Crystal record: HfZrSiGeO8 (I-4m2)

HfZrSiGeO8 was built from HfZrSi2O8 (I-4m2; itself made from HfSiO4 by substitution) by replacing 50% of the Si by Ge in an ordered pattern.

How was it computed?
GPAW relaxed the cell in LDA, with GPAW's LDA PAW data sets, plane waves to 800 eV, Gaussian smearing of 0.02 eV. That geometry also served for the hybrid HSE06@PBE (GPAW). A copy was also relaxed with the machine-learned potential SevenNet-l3i5+D3(BJ) and SCAN (VASP).

Computing times, on virtual CPUs of a shared server
Method | k-points | One run
LDA (GPAW) | 6×6×6 | 3.8 min on 2 CPUs
SCAN (VASP) | 6×6×6 | not given
HSE06@PBE (GPAW) | 4×4×4 | 5.6 min on 4 CPUs
SevenNet-l3i5+D3(BJ) | n/a | 1 s on 1 CPU
One run is the wall time to compute the 12-atom cell from scratch, at fixed geometry with those k-points, plus any analysis of its bands, orbitals and charges, which differs between methods.

Where are the atoms?
Tetragonal, I-4m2 (No. 119), with a = 6.591 Å, c = 6.084 Å
O 8i (0, 0.184, 0.320), 8i (0.311, 0, 0.050)
Ge 2d (1/2, 0, 1/4)
Si 2b (0, 0, 1/2)
Zr 2a (0, 0, 0)
Hf 2c (0, 1/2, 1/4)

Hf has 8 O at 2.12 to 2.21 Å; Zr has 8 O at 2.07 to 2.29 Å; Si has 4 O at 1.64 Å.

What does the calculation predict?
Property | Method and value
Band gap (eV) | LDA gives 4.88, HSE06@PBE gives 6.92, SCAN gives 5.44
Formation energy (eV/atom) | LDA gives −3.212, SevenNet-l3i5+D3(BJ) gives −2.904, SCAN gives −3.173
Volume per atom (Å³) | LDA gives 11.01, SevenNet-l3i5+D3(BJ) gives 11.42, SCAN gives 11.24
Bulk modulus (GPa) | SevenNet-l3i5+D3(BJ) gives 212
Shear modulus (GPa) | SevenNet-l3i5+D3(BJ) gives 89

In LDA the valence edge is mainly O p.

What is known of its stability?
At 0 K, LDA finds no imaginary vibration at the zone centre. Its LDA energy of mixing from HfZrSi2O8 and HfZrGe2O8 in the I-4m2 structure is +6 meV/atom.